AgInSTe (C2)

AgInSTe was modelled from AgInSTe (I212121; itself made from AgInTe2 by substitution) by rearranging the S and Te atoms into a pattern of space group C2.

How was it computed?
PBE: plane-wave DFT (VASP), gave the structure
PBE0@PBE: hybrid DFT (GPAW), at the PBE geometry
MACE-MPA-0+D3(BJ): machine-learned potential, relaxed for itself

Computing times, on virtual CPUs of a shared server
Method | k-points | One run
PBE (VASP) | 4×4×3 | not given
r2SCAN (GPAW) | 4×4×3 | 25 min on 8 CPUs
PBE0@PBE (GPAW) | 2×2×2 | 2.8 min on 6 CPUs
MACE-MPA-0+D3(BJ) | n/a | under 1 s on 1 CPU
One run is the wall time to compute the 16-atom cell from scratch, at fixed geometry with those k-points, plus any analysis of its bands, orbitals and charges, which differs between methods.

Spin-orbit coupling is left out of the properties listed below, though the crystal holds Te. The formation energy's elemental references include the S8 molecule.

Where are the atoms?
The crystal is monoclinic (C2). Its primitive cell in POSCAR format:
AgInSTe
1.0
-3.1328 -3.1088 -6.0833
-3.1328 -3.1088 6.0833
-6.2845 6.2365 0
S Te Ag In
4 4 4 4
Direct
0.1108 0.6132 0.8692
0.6368 0.1392 0.8808
0.6095 0.6127 0.6431
0.6373 0.6405 0.1069
0.6357 0.1336 0.38
0.1164 0.6143 0.37
0.1408 0.1363 0.1046
0.1137 0.1092 0.6454
0.2854 0.9646 0.875
0.7217 0.5283 0.375
0.279 0.5311 0.1042
0.7189 0.971 0.6458
0.75 0.5 0.875
0.2447 0.0053 0.375
0.7483 0.999 0.1089
0.251 0.5017 0.6411

What does the calculation predict?
Band gap (eV): PBE0@PBE gives 0.10
Formation energy (eV/atom): PBE gives −0.328, MACE-MPA-0+D3(BJ) gives −0.308
Volume per atom (Å³): PBE gives 29.71, MACE-MPA-0+D3(BJ) gives 28.52
Bulk modulus (GPa): MACE-MPA-0+D3(BJ) gives 43

What is known of its stability?
At 0 K, MACE-MPA-0+D3(BJ) finds no imaginary vibration at the zone centre. In PBE another ordering, of space group Cc, lies 15 meV/atom lower.